Relaxed structures: VPO5

Sheets with different numbers of (001) layers were taken from layered VPO5, stacked as in the bulk. Each sheet stands free in vacuum, and its atoms and in-plane lattice relaxed.

VPO5 (P4/nmm), relaxed in rVV10 (our DFT code):
{"group": "P4/nmm", "origin": 2, "cell": {"a": 6.26, "c": 4.205}, "sites": [["O", "2c", 0.25, 0.25, 0.2547], ["O", "8i", 0.0486, 0.75, 0.2168], ["P", "2a", 0.25, 0.75, 0], ["V", "2c", 0.25, 0.25, 0.8762]]}

VPO5 (P4/nmm), relaxed in r2SCAN+D3(BJ) (our DFT code):
{"group": "P4/nmm", "origin": 2, "cell": {"a": 6.173, "c": 4.206}, "sites": [["O", "2c", 0.25, 0.25, 0.2512], ["O", "8i", 0.0485, 0.75, 0.2138], ["P", "2a", 0.25, 0.75, 0], ["V", "2c", 0.25, 0.25, 0.8787]]}

A sheet of VPO5 (P4/nmm), 1 layer, relaxed in HSE06+D3 (VASP):
14
Lattice="6.1445 0 0 0 6.1445 0 0 0 15.1301" pbc="T T F"
O 3.072 0 6.499
O 0 1.237 6.662
O 1.835 3.072 6.662
O 4.309 3.072 6.662
O 0 4.907 6.662
V 0 3.072 7.086
P 0 0 7.565
P 3.072 3.072 7.565
V 3.072 0 8.045
O 1.237 0 8.468
O 4.907 0 8.468
O 3.072 1.835 8.468
O 3.072 4.309 8.468
O 0 3.072 8.631

A sheet of VPO5 (P4/nmm), 1 layer, relaxed in rVV10 (our DFT code):
14
Lattice="6.2309 0 0 0 6.2309 0 0 0 15.1301" pbc="T T F"
O 3.115 0 6.472
O 0 1.253 6.64
O 1.862 3.115 6.64
O 4.369 3.115 6.64
O 0 4.978 6.64
V 0 3.115 7.086
P 0 0 7.565
P 3.115 3.115 7.565
V 3.115 0 8.044
O 1.253 0 8.49
O 4.978 0 8.49
O 3.115 1.862 8.49
O 3.115 4.369 8.49
O 0 3.115 8.658

A sheet of VPO5 (P4/nmm), 1 layer, relaxed in r2SCAN+D3(BJ) (our DFT code):
14
Lattice="6.1506 0 0 0 6.1506 0 0 0 15.1301" pbc="T T F"
O 3.075 0 6.49
O 0 1.237 6.653
O 1.838 3.075 6.653
O 4.313 3.075 6.653
O 0 4.913 6.653
V 0 3.075 7.091
P 0 0 7.565
P 3.075 3.075 7.565
V 3.075 0 8.039
O 1.237 0 8.477
O 4.913 0 8.477
O 3.075 1.838 8.477
O 3.075 4.313 8.477
O 0 3.075 8.641

A sheet of VPO5 (P4/nmm), 1 layer, relaxed in LDA (SIESTA):
14
Lattice="6.0935 0 0 0 6.0935 0 0 0 15.1301" pbc="T T F"
O 3.047 0 6.488
O 0 1.234 6.633
O 1.813 3.047 6.633
O 4.28 3.047 6.633
O 0 4.86 6.633
V 0 3.047 7.08
P 0 0 7.565
P 3.047 3.047 7.565
V 3.047 0 8.05
O 1.234 0 8.498
O 4.86 0 8.498
O 3.047 1.813 8.498
O 3.047 4.28 8.498
O 0 3.047 8.643

A sheet of VPO5 (P4/nmm), 2 layers, relaxed in HSE06+D3 (VASP):
28
Lattice="6.147 0 0 0 6.147 0 0 0 19.5487" pbc="T T F"
O 3.074 0 6.496
O 0 1.241 6.639
O 1.832 3.074 6.639
O 4.315 3.074 6.639
O 0 4.906 6.639
V 0 3.074 7.063
P 0 0 7.541
P 3.074 3.074 7.541
V 3.074 0 8.042
O 1.236 0 8.439
O 4.911 0 8.439
O 3.074 1.838 8.439
O 3.074 4.309 8.439
O 0 3.074 8.616
O 3.074 0 10.933
O 0 1.236 11.11
O 1.838 3.074 11.11
O 4.309 3.074 11.11
O 0 4.911 11.11
V 0 3.074 11.506
P 0 0 12.007
P 3.074 3.074 12.007
V 3.074 0 12.485
O 1.241 0 12.91
O 4.906 0 12.91
O 3.074 1.832 12.91
O 3.074 4.315 12.91
O 0 3.074 13.053

A sheet of VPO5 (P4/nmm), 2 layers, relaxed in rVV10 (our DFT code):
28
Lattice="6.2414 0 0 0 6.2414 0 0 0 19.5487" pbc="T T F"
O 3.121 0 6.563
O 0 1.261 6.701
O 1.86 3.121 6.701
O 4.382 3.121 6.701
O 0 4.981 6.701
V 0 3.121 7.147
P 0 0 7.623
P 3.121 3.121 7.623
V 3.121 0 8.138
O 1.251 0 8.541
O 4.99 0 8.541
O 3.121 1.869 8.541
O 3.121 4.372 8.541
O 0 3.121 8.732
O 3.121 0 10.817
O 0 1.251 11.008
O 1.869 3.121 11.008
O 4.372 3.121 11.008
O 0 4.99 11.008
V 0 3.121 11.41
P 0 0 11.925
P 3.121 3.121 11.925
V 3.121 0 12.401
O 1.261 0 12.847
O 4.981 0 12.847
O 3.121 1.86 12.847
O 3.121 4.382 12.847
O 0 3.121 12.985

A sheet of VPO5 (P4/nmm), 2 layers, relaxed in r2SCAN+D3(BJ) (our DFT code):
28
Lattice="6.159 0 0 0 6.159 0 0 0 19.5487" pbc="T T F"
O 3.079 0 6.585
O 0 1.244 6.72
O 1.835 3.079 6.72
O 4.324 3.079 6.72
O 0 4.915 6.72
V 0 3.079 7.159
P 0 0 7.63
P 3.079 3.079 7.63
V 3.079 0 8.137
O 1.236 0 8.534
O 4.923 0 8.534
O 3.079 1.844 8.534
O 3.079 4.315 8.534
O 0 3.079 8.72
O 3.079 0 10.828
O 0 1.236 11.014
O 1.844 3.079 11.014
O 4.315 3.079 11.014
O 0 4.923 11.014
V 0 3.079 11.412
P 0 0 11.919
P 3.079 3.079 11.919
V 3.079 0 12.39
O 1.244 0 12.828
O 4.915 0 12.828
O 3.079 1.835 12.828
O 3.079 4.324 12.828
O 0 3.079 12.964

A sheet of VPO5 (P4/nmm), 2 layers, relaxed in LDA (SIESTA):
28
Lattice="6.116 0 0 0 6.116 0 0 0 19.5487" pbc="T T F"
O 3.058 0 6.68
O 0 1.246 6.791
O 1.812 3.058 6.791
O 4.304 3.058 6.791
O 0 4.87 6.791
V 0 3.058 7.234
P 0 0 7.717
P 3.058 3.058 7.717
V 3.058 0 8.248
O 1.233 0 8.638
O 4.883 0 8.638
O 3.058 1.825 8.638
O 3.058 4.291 8.638
O 0 3.058 8.811
O 3.058 0 10.738
O 0 1.233 10.91
O 1.825 3.058 10.91
O 4.291 3.058 10.91
O 0 4.883 10.91
V 0 3.058 11.301
P 0 0 11.832
P 3.058 3.058 11.832
V 3.058 0 12.314
O 1.246 0 12.757
O 4.87 0 12.757
O 3.058 1.812 12.757
O 3.058 4.304 12.757
O 0 3.058 12.868
